Relaxed structures: HgZnSe2

One point defect at a time was put into HgZnSe2: Zn vacancy (site 1 of 2); Se vacancy (site 3 of 4); Zn-on-Hg antisite (site 1 of 2). The perfect cell has 32 atoms. Its lattice was held, and the atoms relaxed.

HgZnSe2 (P1), relaxed in r2SCAN:
32
Lattice="-6.9214 -6.236 0.0027 -5.7215 2.0787 -7.1891 8.1212 -2.0787 -7.1945" pbc="T T T"
Se -3.92 -4.158 -12.837
Hg -1.285 -4.159 -12.449
Se -0.543 -2.079 -10.955
Zn -5.028 -4.156 -10.658
Zn 1.893 -2.078 -10.661
Se -4.344 -6.235 -9.485
Se 2.577 -4.156 -9.488
Se -4.344 -2.078 -9.485
Zn -1.943 -6.234 -8.935
Zn -8.864 -4.156 -8.932
Zn -1.943 -2.077 -8.935
Se -1.42 -4.156 -7.701
Se -8.341 -2.077 -7.699
Se 5.502 -2.077 -7.704
Se -1.42 0.002 -7.701
Hg 1.206 -4.159 -7.204
Hg -5.715 -2.081 -7.201
Hg 1.206 -0.002 -7.204
Se -5.12 -4.158 -5.645
Se 1.802 -2.079 -5.648
Se -5.12 -0.001 -5.645
Hg -2.485 -4.159 -5.257
Hg 4.436 -2.08 -5.26
Hg -2.485 -0.002 -5.257
Se -1.742 -6.237 -3.763
Se -8.664 -4.158 -3.76
Se -1.742 -2.079 -3.763
Zn -6.228 -4.156 -3.466
Zn 0.693 -2.078 -3.469
Se -5.544 -6.235 -2.293
Zn -3.143 -2.077 -1.743
Hg 0.006 -0.002 -0.012

HgZnSe2 (P1), relaxed in PBEsol:
32
Lattice="-6.8797 -6.1998 0.0046 -5.685 2.0666 -7.1283 8.0744 -2.0666 -7.1376" pbc="T T T"
Se -3.886 -4.134 -12.732
Hg -1.273 -4.136 -12.351
Se -0.54 -2.068 -10.874
Zn -4.998 -4.132 -10.567
Zn 1.882 -2.065 -10.571
Se -4.321 -6.198 -9.4
Se 2.559 -4.132 -9.405
Se -4.321 -2.065 -9.4
Zn -1.93 -6.198 -8.862
Zn -8.81 -4.131 -8.858
Zn -1.93 -2.064 -8.862
Se -1.402 -4.131 -7.637
Se -8.282 -2.064 -7.633
Se 5.478 -2.064 -7.642
Se -1.402 0.002 -7.637
Hg 1.2 -4.135 -7.136
Hg -5.68 -2.069 -7.132
Hg 1.2 -0.002 -7.136
Hg -5.68 2.064 -7.132
Se -5.081 -4.134 -5.599
Se 1.799 -2.068 -5.604
Se -5.081 -0.001 -5.599
Hg -2.467 -4.136 -5.218
Hg 4.412 -2.069 -5.222
Hg -2.467 -0.002 -5.218
Se -1.735 -6.201 -3.741
Se -8.615 -4.134 -3.736
Se -1.735 -2.068 -3.741
Zn -6.192 -4.132 -3.434
Zn 0.687 -2.065 -3.438
Se -5.516 -6.198 -2.267
Zn -3.125 -2.064 -1.729

A neutral Zn vacancy (site 1 of 2) in HgZnSe2 (P1), 32-atom cell, relaxed in r2SCAN:
31
Lattice="-6.9214 -6.236 0.0027 -5.7215 2.0787 -7.1891 8.1212 -2.0787 -7.1945" pbc="T T T"
Se -3.945 -4.156 -12.881
Hg -1.321 -4.305 -12.412
Se -0.551 -2.096 -10.981
Zn -5.036 -4.152 -10.68
Zn 1.904 -2.077 -10.624
Se 2.584 -4.17 -9.581
Se -4.356 -6.209 -9.46
Se -4.345 -2.103 -9.453
Zn -1.921 -6.231 -8.993
Zn -8.913 -4.201 -8.919
Zn -1.913 -2.086 -8.922
Se -1.394 -4.169 -7.685
Se -8.355 -2.083 -7.697
Se 5.531 -2.065 -7.701
Se -1.402 -0.015 -7.655
Hg 1.31 -4.129 -7.333
Hg -5.674 -6.102 -7.126
Hg -5.713 -2.207 -7.144
Se 1.789 -2.086 -5.659
Se -5.141 0.007 -5.664
Se -5.234 -4.146 -5.447
Hg -2.621 -4.129 -5.297
Hg 4.423 -2.073 -5.261
Hg -2.528 0.113 -5.166
Se -1.76 -6.211 -3.781
Se -1.744 -2.086 -3.784
Se -8.532 -4.152 -3.719
Zn 0.715 -2.083 -3.42
Se -5.534 -6.219 -2.394
Zn -3.179 -2.056 -1.754
Hg -6.819 -6.257 -0.151

A neutral Zn vacancy (site 1 of 2) in HgZnSe2 (P1), 32-atom cell, relaxed in PBEsol:
31
Lattice="-6.8797 -6.1998 0.0046 -5.685 2.0666 -7.1283 8.0744 -2.0666 -7.1376" pbc="T T T"
Se -3.904 -4.137 -12.777
Hg -1.299 -4.275 -12.31
Se -0.545 -2.083 -10.901
Zn -5.002 -4.128 -10.587
Zn 1.9 -2.068 -10.53
Se 2.553 -4.178 -9.52
Se -4.327 -6.173 -9.368
Se -4.323 -2.089 -9.361
Zn -1.897 -6.196 -8.934
Zn -8.869 -4.172 -8.849
Zn -1.9 -2.072 -8.849
Se -1.382 -4.146 -7.62
Se -8.294 -2.072 -7.631
Se 5.502 -2.057 -7.645
Se -1.387 -0.008 -7.593
Hg 1.295 -4.114 -7.266
Hg -5.674 -2.192 -7.061
Hg -5.639 -6.061 -7.05
Se 1.782 -2.076 -5.62
Se -5.096 0.013 -5.617
Se -5.216 -4.122 -5.361
Hg -2.612 -4.11 -5.257
Hg 4.396 -2.06 -5.225
Hg -2.498 0.112 -5.127
Se -1.753 -6.175 -3.759
Se -1.737 -2.075 -3.764
Se -8.442 -4.127 -3.693
Zn 0.711 -2.067 -3.388
Se -5.518 -6.15 -2.392
Zn -3.171 -2.049 -1.744
Hg 0.094 -0.023 -0.149

A neutral Se vacancy (site 3 of 4) in HgZnSe2 (P1), 32-atom cell, relaxed in r2SCAN:
31
Lattice="-6.9214 -6.236 0.0027 -5.7215 2.0787 -7.1891 8.1212 -2.0787 -7.1945" pbc="T T T"
Hg -4.477 -6.214 -14.23
Se -3.748 -4.164 -12.773
Hg -1.014 -4.888 -12.071
Se -0.586 -2.342 -11.086
Zn 1.85 -2.123 -10.798
Zn -5.086 -4.108 -10.743
Se -4.483 -6.252 -9.541
Se 2.554 -4.159 -9.507
Se -4.408 -2.053 -9.526
Zn -8.814 -4.159 -8.993
Zn -1.976 -2.048 -9.042
Zn -2.326 -6.248 -8.513
Se -1.399 -4.154 -7.772
Se -8.429 -2.078 -7.707
Se 5.533 -2.085 -7.742
Se -1.56 -0.004 -7.718
Hg -5.858 -1.912 -7.248
Hg 0.993 -0.063 -7.235
Hg 1.249 -4.282 -7.144
Se -5.135 -4.138 -5.787
Se 1.795 -2.086 -5.703
Se -4.963 -0.02 -5.64
Hg -2.493 -3.987 -5.303
Hg 4.435 -2.222 -5.258
Hg -2.24 0.719 -4.859
Se -1.795 -6.218 -3.906
Se -1.784 -1.823 -3.885
Zn -5.712 -4.186 -3.487
Zn 0.654 -2.056 -3.532
Se -5.571 -6.246 -2.275
Zn -3.124 -2.097 -1.808

A neutral Se vacancy (site 3 of 4) in HgZnSe2 (P1), 32-atom cell, relaxed in PBEsol:
31
Lattice="-6.8797 -6.1998 0.0046 -5.685 2.0666 -7.1283 8.0744 -2.0666 -7.1376" pbc="T T T"
Hg -4.454 -6.173 -14.12
Se -3.714 -4.138 -12.67
Hg -1.023 -4.852 -12.018
Se -0.586 -2.333 -11
Zn -5.051 -4.084 -10.651
Zn 1.835 -2.111 -10.708
Se -4.46 -6.215 -9.461
Se 2.539 -4.13 -9.421
Se -4.379 -2.04 -9.439
Zn -1.956 -2.035 -8.961
Zn -8.757 -4.132 -8.906
Zn -2.294 -6.211 -8.46
Se -1.384 -4.124 -7.694
Se 5.507 -2.079 -7.669
Se -8.368 -2.066 -7.622
Se -1.537 -0.001 -7.634
Hg -5.802 -1.918 -7.178
Hg 1.014 -0.06 -7.171
Hg 1.236 -4.246 -7.084
Se -5.092 -4.114 -5.744
Se 1.789 -2.075 -5.652
Se -4.927 -0.013 -5.596
Hg -2.473 -3.975 -5.245
Hg 4.41 -2.209 -5.214
Hg -2.249 0.705 -4.872
Se -1.786 -6.187 -3.871
Se -1.781 -1.808 -3.861
Zn -5.698 -4.16 -3.455
Zn 0.64 -2.043 -3.497
Se -5.536 -6.214 -2.242
Zn -3.104 -2.087 -1.793

A neutral Zn-on-Hg antisite (site 1 of 2) in HgZnSe2 (P1), 32-atom cell, relaxed in r2SCAN:
32
Lattice="-6.9214 -6.236 0.0027 -5.7215 2.0787 -7.1891 8.1212 -2.0787 -7.1945" pbc="T T T"
Zn -4.52 -6.235 -14.348
Se -3.986 -4.282 -12.929
Hg -1.346 -4.174 -12.485
Se -0.554 -2.105 -10.982
Zn -5.034 -4.192 -10.687
Zn 1.894 -2.067 -10.707
Se -4.323 -6.254 -9.475
Se 2.605 -4.121 -9.487
Se -4.356 -2.099 -9.507
Zn -1.95 -2.086 -8.953
Zn -1.904 -6.253 -8.922
Zn -8.912 -4.158 -8.913
Se -1.411 -4.155 -7.701
Se -8.335 -2.072 -7.708
Se 5.685 -2.075 -7.685
Se -1.416 -0.009 -7.712
Hg 1.222 -4.16 -7.185
Hg -5.701 -2.073 -7.185
Hg 1.211 -0.005 -7.19
Se -5.17 0.125 -5.746
Se -5.127 -4.155 -5.612
Se 1.83 -2.079 -5.619
Hg -2.478 -4.169 -5.256
Hg 4.488 -2.085 -5.301
Hg -2.531 0.025 -5.284
Se -8.665 -4.148 -3.771
Se -1.749 -2.055 -3.795
Se -1.768 -6.247 -3.747
Zn -6.229 -4.162 -3.41
Zn 0.687 -2.048 -3.434
Se -5.64 -6.231 -2.123
Zn -3.101 -2.051 -1.74

A neutral Zn-on-Hg antisite (site 1 of 2) in HgZnSe2 (P1), 32-atom cell, relaxed in PBEsol:
32
Lattice="-6.8797 -6.1998 0.0046 -5.685 2.0666 -7.1283 8.0744 -2.0666 -7.1376" pbc="T T T"
Zn -4.487 -6.199 -14.23
Se -3.95 -4.256 -12.821
Hg -1.331 -4.154 -12.383
Se -0.551 -2.096 -10.899
Zn -5.001 -4.166 -10.595
Zn 1.884 -2.055 -10.617
Se -4.299 -6.216 -9.39
Se 2.588 -4.098 -9.404
Se -4.331 -2.085 -9.421
Zn -1.937 -2.074 -8.878
Zn -1.893 -6.218 -8.846
Zn -8.854 -4.133 -8.84
Se -1.395 -4.131 -7.634
Se -8.278 -2.059 -7.641
Se 5.652 -2.063 -7.619
Se -1.398 -0.008 -7.646
Hg 1.214 -4.142 -7.122
Hg -5.668 -2.055 -7.119
Hg 1.206 -0.007 -7.123
Se -5.13 0.123 -5.697
Se -5.092 -4.128 -5.571
Se 1.825 -2.071 -5.58
Hg 4.459 -2.074 -5.255
Hg -2.467 -4.142 -5.214
Hg -2.513 0.026 -5.242
Se -1.741 -2.042 -3.77
Se -1.758 -6.209 -3.725
Se -8.614 -4.125 -3.744
Zn -6.19 -4.137 -3.381
Zn 0.683 -2.037 -3.408
Se -5.605 -6.195 -2.107
Zn -3.084 -2.037 -1.724
